Computed properties of CdHgC4N4Se2S2 (C2)

This crystal was built from CdHgC4N4Se4 (I-4) by replacing 50% of the Se by S in an ordered pattern.

Method
Structure relaxed by r2SCAN in our DFT code. Also run on that structure: the hybrid HSE06 (our DFT code). Relaxed separately: PBEsol (our DFT code).

Computing times, on virtual CPUs of a shared AMD EPYC server
Method | k-points | One run
r2SCAN (our DFT code) | 5×5×5 | 3 min on 1 CPU
PBEsol (our DFT code) | 5×5×5 | 1.7 min on 1 CPU
r2SCAN+D3(BJ)-ATM (our DFT code) | 5×5×5 | 1.9 min on 1 CPU
DSH (VASP) | 3×3×3 | not given
HSE06 (our DFT code) | 3×3×3 | 72 s on 2 CPUs
One run is the wall time to compute the 14-atom cell from scratch, at fixed geometry with those k-points, plus any analysis of its bands, orbitals and charges, which differs between methods. One run of DSH (VASP) leaves out the run for its permittivity.

Spin-orbit coupling is left out of the properties listed below, though the crystal holds Hg. The formation energy's elemental references include diamond-cubic C and the S8 molecule.

Properties
Property | r2SCAN | HSE06 | PBEsol
Band gap (eV) | 2.68 | 3.39 | 2.46
Formation energy (eV/atom) | 0.158 | n/a | 0.256
Volume per atom (Å³) | 21.79 | n/a | 22.53
Mean static permittivity | 6.3 | n/a | 5.7
Bulk modulus (GPa) | n/a | n/a | 5
Harmonic-mean electron mass (m_e) | 1.272 | n/a | 1.379

In r2SCAN the gap is indirect. The hybrid DSH in the program VASP disagrees on the band gap, giving 4.86 eV. The machine-learned potential MACE-MPA-0 has no result, as it relaxes the crystal to another structure.

Stability
At 0 K, r2SCAN finds no imaginary vibration at the zone centre. In r2SCAN it is unstable against its elements.

Structure
The crystal is monoclinic (C2). Its primitive cell in extended XYZ format, in Å:
14
Lattice="-5.9067 5.8733 2.2164 5.9067 -5.8733 2.2164 5.8584 5.8245 -2.2164" pbc="T T T"
C 3.194 0.913 0.566
C 4.966 -2.781 1.621
C 8.571 -0.962 0.566
C 6.799 2.733 1.621
N 4.162 0.536 0.044
N 5.301 -1.789 2.136
N 1.697 5.288 2.26
N 0.557 7.614 -0.08
Se 1.734 1.531 1.409
Se 4.125 4.293 -0.807
S -1.423 1.722 3.087
S 7.282 4.102 0.871
Cd -0.024 5.849 1.028
Hg 0 0 0.083